Relaxed structures: LaPtGeSi

Films of LaPtGeSi were cut with (010) or (110) faces. Each has the bulk's composition, and bare surfaces. Indices refer to the conventional cell of the ordered crystal (P21/m). The in-plane lattice was held at the bulk's, and all atoms relaxed.

The (010) surface of LaPtGeSi (P21/m), 13.0 Å film, relaxed in r2SCAN:
24
Lattice="8.88 -0.0043 0 -1.0644 4.2255 0 0 0 23.8197" pbc="T T F"
Si 3.663 3.168 6.422
Ge 7.754 1.947 6.533
La 1.86 0.473 6.557
Pt 5.287 1.331 6.595
Pt 2.547 2.892 8.647
La 6.026 3.768 8.644
Si 4.161 1.052 8.66
Ge 0.106 2.286 8.663
Pt 5.261 1.329 10.805
Ge 7.697 1.937 10.837
Si 3.619 3.163 10.826
La 1.823 0.462 10.853
Si 4.196 1.059 12.994
Ge 0.119 2.285 12.983
Pt 2.555 2.892 13.015
La 5.993 3.759 12.967
La 1.79 0.453 15.176
Pt 5.268 1.329 15.173
Ge 7.71 1.935 15.157
Si 3.655 3.169 15.159
Pt 2.529 2.89 17.224
Ge 0.062 2.274 17.287
La 5.956 3.749 17.262
Si 4.153 1.053 17.398

The (010) surface of LaPtGeSi (P21/m), 13.0 Å film, relaxed in PBEsol:
24
Lattice="8.7934 -0.0011 0 -1.0526 4.1799 0 0 0 23.8197" pbc="T T F"
Si 3.613 3.133 6.44
Ge 7.672 1.927 6.536
La 1.833 0.467 6.603
Pt 5.237 1.321 6.604
Si 4.121 1.043 8.675
Ge 0.094 2.261 8.672
Pt 2.513 2.859 8.663
La 5.96 3.728 8.664
Pt 5.222 1.32 10.811
Ge 7.629 1.918 10.838
Si 3.583 3.13 10.832
La 1.803 0.457 10.855
Si 4.158 1.049 12.988
Ge 0.111 2.261 12.982
Pt 2.519 2.859 13.009
La 5.938 3.721 12.964
Ge 7.647 1.918 15.148
Si 3.62 3.136 15.144
La 1.781 0.451 15.155
Pt 5.228 1.319 15.157
Pt 2.504 2.858 17.215
La 5.908 3.712 17.216
Ge 0.069 2.251 17.284
Si 4.128 1.045 17.38

The (110) surface of LaPtGeSi (P21/m), 9.0 Å film, relaxed in r2SCAN:
24
Lattice="8.88 -0.003 0 -1.0644 6.0569 0 0 0 21.6155" pbc="T T F"
La 1.788 1.204 6.871
Ge 0.299 4.024 6.886
Pt 2.72 4.456 7.083
Si 4.712 0.421 7.844
Si 4.248 2.86 7.901
Ge 7.666 5.338 8.451
La 7.152 2.115 8.808
Pt 5.2 4.871 8.977
Pt 3.518 1.421 9.743
Ge 1.125 0.989 9.939
La 1.81 4.262 9.856
Si 5.241 0.115 10.82
Si 4.7 3.239 10.795
Ge -0.064 2.368 11.677
La 7.067 5.149 11.76
Pt 6.423 1.933 11.872
Pt 3.677 4.54 12.639
La 2.789 1.239 12.808
Ge 1.211 4.073 13.164
Si 5.693 0.494 13.715
Si 5.229 2.933 13.771
Pt 6.157 4.955 14.533
La 8.153 2.15 14.745
Ge -0.302 5.39 14.729

The (110) surface of LaPtGeSi (P21/m), 9.0 Å film, relaxed in PBEsol:
24
Lattice="8.7934 -0.0008 0 -1.0526 6.0128 0 0 0 21.6155" pbc="T T F"
La 1.782 1.169 6.914
Ge 0.272 3.925 6.945
Pt 2.666 4.414 7.078
Si 4.679 0.406 7.832
Si 4.216 2.835 7.876
Ge 7.583 5.282 8.46
La 7.076 2.087 8.857
Pt 5.154 4.828 8.974
Pt 3.486 1.409 9.725
Ge 1.102 0.968 9.941
La 1.803 4.227 9.857
Si 5.193 0.11 10.818
Si 4.652 3.222 10.798
Ge -0.05 2.365 11.674
La 6.989 5.118 11.758
Pt 6.359 1.923 11.89
Pt 3.638 4.517 12.641
La 2.769 1.245 12.759
Ge 1.21 4.063 13.156
Si 5.629 0.497 13.739
Si 5.166 2.926 13.784
Pt 6.127 4.931 14.538
La 8.063 2.163 14.702
Ge -0.273 5.421 14.671
